Tetragonal Sc4Fe2O from first principles

This crystal was modelled from Sc4Ga2O (I4/mmm) by replacing Ga by Fe.

The geometry is from r2SCAN (VASP, 520 eV cutoff) under symmetry constraints. Single-point runs followed with OFR2 (VASP). Values from PBEsol (VASP) and the machine-learned potential MACE-MPA-0 follow a separate relaxation.

Computing times, on virtual CPUs of a shared Intel Xeon server
Method | k-points | One run
r2SCAN (VASP) | 10×10×10 | not given
PBEsol (VASP) | 10×10×10 | not given
OFR2 (VASP) | 10×10×10 | not given
HSE06 (VASP) | 5×5×5 | not given
MACE-MPA-0 | n/a | under 1 s on 1 CPU
PBEsol+DMFT (w2dynamics) | 8×8×8 | 5 min on 8 CPUs
One run is the wall time to compute the 7-atom cell from scratch, at fixed geometry with those k-points, plus any analysis of its bands, orbitals and charges, which differs between methods. DMFT's k-points and times are for primitive cells, which can have fewer atoms, and one run covers its bands and all the iterations of its loop.

A machine-learned potential finds that this structure, once disturbed, distorts and gains at least 165 meV per atom. r2SCAN tends to overstate a metal's moments. OFR2 is an orbital-free form of r2SCAN, made for metals, which takes the density's Laplacian in place of the kinetic energy density. The density of states is a broadened average over interpolated bands, and can be 20% or more from the value at the Fermi level itself. Bulk Sc4Fe2O was computed with parallel spins. At its relaxed geometry under PBEsol, one antiparallel start ends about 30 meV per magnetic atom higher, and no other order was tried. That test may not hold for r2SCAN, which finds much larger moments.

The crystal is tetragonal (I4/mmm). Its primitive cell in POSCAR format:
Sc4Fe2O
1.0
0 -4.2118 0
-4.2118 0 0
2.1059 -2.1059 -6.9773
O Sc Fe
1 4 2
Direct
0 0 0
0.5 0 0
0 0.5 0
0.1745 0.8255 0.651
0.8255 0.1745 0.349
0.3646 0.6354 0.2708
0.6354 0.3646 0.7292

At 0 K, MACE-MPA-0 finds it unstable against strain.

Method | Formation energy (eV/atom) | Spin moment per atom (μB) | Volume per atom (Å³) | Density of states at E_F (states/eV per atom)
r2SCAN | −0.684 | 0.29 | 17.68 | 0.86
PBEsol | −0.675 | 0.22 | 16.43 | 1.13
MACE-MPA-0 | n/a | n/a | 17.89 | n/a
OFR2 | n/a | 0.33 | n/a | 0.97

It has no band gap in r2SCAN, and the states at the Fermi level are mainly Fe d and Sc d. Dynamical mean-field theory (PBEsol+DMFT in w2dynamics; U = 7.2 eV and J = 0.82 eV on Fe d; a static U of 8 eV on O p) describes the paramagnet at 600 K. Such results depend on U and J, and some true Mott insulators stay metals. The paramagnet is a metal whose quasiparticles are damped, so its mass enhancement is rough. It has a mass enhancement of 2.4 and unscreened d moments of up to 1.3 μB.